Relaxed structures: VMoFe2

Films of VMoFe2 with (110) faces were cut to different thicknesses. Each has the bulk's composition, and bare surfaces. The in-plane lattice was held at the bulk's, and all atoms relaxed.

VMoFe2 (P4/mmm), relaxed in r2SCAN (VASP):
{"group": "P4/mmm", "cell": {"a": 2.755, "c": 6.4}, "sites": [["Fe", "2h", 0.5, 0.5, 0.2141], ["Mo", "1b", 0, 0, 0.5], ["V", "1a", 0, 0, 0]]}

The (110) surface of VMoFe2 (P4/mmm), 3.9 Å film, spin-polarized, relaxed in PBEsol (GPAW) (doubtful):
8
Lattice="6.3737 0 0 0 3.8842 0 0 0 14.9369" pbc="T T F"
V 0 1.942 6.192
Mo 3.187 1.942 6.662
Fe 1.234 0 6.771
Fe 5.14 0 6.771
Fe 1.234 1.942 8.166
Fe 5.14 1.942 8.166
Mo 3.187 0 8.275
V 0 0 8.745

The (110) surface of VMoFe2 (P4/mmm), 3.9 Å film, spin-polarized, relaxed in r2SCAN (VASP) (doubtful):
8
Lattice="6.4002 0 0 0 3.8957 0 0 0 14.9369" pbc="T T F"
V 0 1.948 5.949
Mo 3.2 1.948 6.69
Fe 1.179 0 6.753
Fe 5.221 0 6.753
Mo 3.2 0 8.247
Fe 1.179 1.948 8.184
Fe 5.221 1.948 8.184
V 0 0 8.988

The (110) surface of VMoFe2 (P4/mmm), 5.8 Å film, spin-polarized, relaxed in PBEsol (GPAW) (doubtful):
12
Lattice="6.3737 0 0 0 3.8842 0 0 0 16.8738" pbc="T T F"
V 0 1.942 6.348
Fe 1.416 0 6.595
Fe 4.957 0 6.595
Mo 3.187 1.942 6.624
V 0 0 8.437
Mo 3.187 0 8.437
Fe 1.343 1.942 8.437
Fe 5.031 1.942 8.437
Fe 1.416 0 10.279
Fe 4.957 0 10.279
Mo 3.187 1.942 10.25
V 0 1.942 10.526

The (110) surface of VMoFe2 (P4/mmm), 5.8 Å film, spin-polarized, relaxed in r2SCAN (VASP) (doubtful):
12
Lattice="6.4002 0 0 0 3.8957 0 0 0 16.8738" pbc="T T F"
V 0 1.948 6.253
Mo 3.2 1.948 6.384
Fe 1.535 0 6.456
Fe 4.865 0 6.456
V 0 0 8.437
Mo 3.2 0 8.437
Fe 1.461 1.948 8.437
Fe 4.94 1.948 8.437
Fe 1.535 0 10.418
Fe 4.865 0 10.418
Mo 3.2 1.948 10.49
V 0 1.948 10.621

The (110) surface of VMoFe2 (P4/mmm), 7.7 Å film, relaxed in PBEsol (GPAW):
16
Lattice="6.3737 0 0 0 3.8842 0 0 0 18.8107" pbc="T T F"
V 0 1.942 6.33
Fe 1.437 0 6.608
Fe 4.937 0 6.608
Mo 3.187 1.942 6.652
V 0 0 8.372
Fe 1.358 1.942 8.43
Fe 5.016 1.942 8.43
Mo 3.187 0 8.511
Mo 3.187 1.942 10.3
Fe 1.358 0 10.38
Fe 5.016 0 10.38
V 0 1.942 10.438
Mo 3.187 0 12.158
Fe 1.437 1.942 12.203
Fe 4.937 1.942 12.203
V 0 0 12.481

The (110) surface of VMoFe2 (P4/mmm), 7.7 Å film, relaxed in r2SCAN (VASP):
16
Lattice="6.4002 0 0 0 3.8957 0 0 0 18.8107" pbc="T T F"
V 0 1.948 6.328
Fe 1.427 0 6.608
Fe 4.973 0 6.608
Mo 3.2 1.948 6.64
V 0 0 8.372
Fe 1.351 1.948 8.429
Fe 5.049 1.948 8.429
Mo 3.2 0 8.502
Mo 3.2 1.948 10.308
Fe 1.351 0 10.381
Fe 5.049 0 10.381
V 0 1.948 10.438
Mo 3.2 0 12.17
Fe 1.427 1.948 12.202
Fe 4.973 1.948 12.202
V 0 0 12.483
